Relaxed structures: ZrO2

One point defect at a time was put into ZrO2: O vacancy (4-fold site); Zr vacancy; H interstitial. The perfect cell has 24 atoms. Its lattice was held, and the atoms relaxed.

A neutral O vacancy (4-fold site) in ZrO2 (Pca21), 24-atom cell, relaxed in PBEsol (VASP):
23
Lattice="0 5.0541 5.0737 0 -5.0541 5.0737 5.2583 -5.0541 0" pbc="T T T"
O 4.575 -5.452 1.904
O 3.856 -2.724 2.487
O 1.184 -2.347 2.49
Zr 5.088 -6.399 3.755
Zr 2.45 -3.699 3.788
Zr 5.076 -1.359 3.8
Zr 2.477 1.359 3.768
O 3.319 -0.375 4.438
O 0.679 0.404 4.411
O 3.334 -5.399 4.486
O 0.706 -4.71 4.478
O 4.032 -7.805 4.951
O 1.386 -2.331 5.029
O 1.414 2.735 5.029
O 4.017 -2.725 5.101
Zr 2.792 -6.395 6.299
Zr 0.169 -3.707 6.305
Zr 2.779 -1.36 6.338
Zr 0.198 1.327 6.288
O 4.558 -5.39 7.028
O 1.961 -4.672 6.974
O 1.957 0.374 7.012
O 1.242 -2.328 7.564

A neutral H interstitial in ZrO2 (Pca21), 24-atom cell, relaxed in PBEsol (VASP):
25
Lattice="0 5.0541 5.0737 0 -5.0541 5.0737 5.2583 -5.0541 0" pbc="T T T"
O 4.648 -5.437 1.898
O 3.912 -2.798 2.461
O 1.293 -2.288 2.471
Zr 5.102 -6.388 3.733
Zr 5.095 -1.347 3.729
Zr 2.468 -3.708 3.751
Zr 2.46 1.397 3.835
O 0.705 -4.692 4.44
O 3.341 -0.354 4.444
O 0.731 0.356 4.428
O 3.341 -5.43 4.459
O 4.022 -7.813 4.985
O 4.023 -2.754 4.997
O 1.4 -2.324 5.017
O 1.377 2.754 5.018
Zr 2.872 -6.535 6.267
Zr 0.156 -3.677 6.252
Zr 2.831 -1.336 6.267
Zr 0.211 1.361 6.288
H 2.828 -4.081 6.609
O 2.062 -4.648 6.905
O 4.578 -5.433 6.957
O 1.968 0.367 6.976
O 3.868 -2.793 7.516
O 1.268 -2.359 7.549
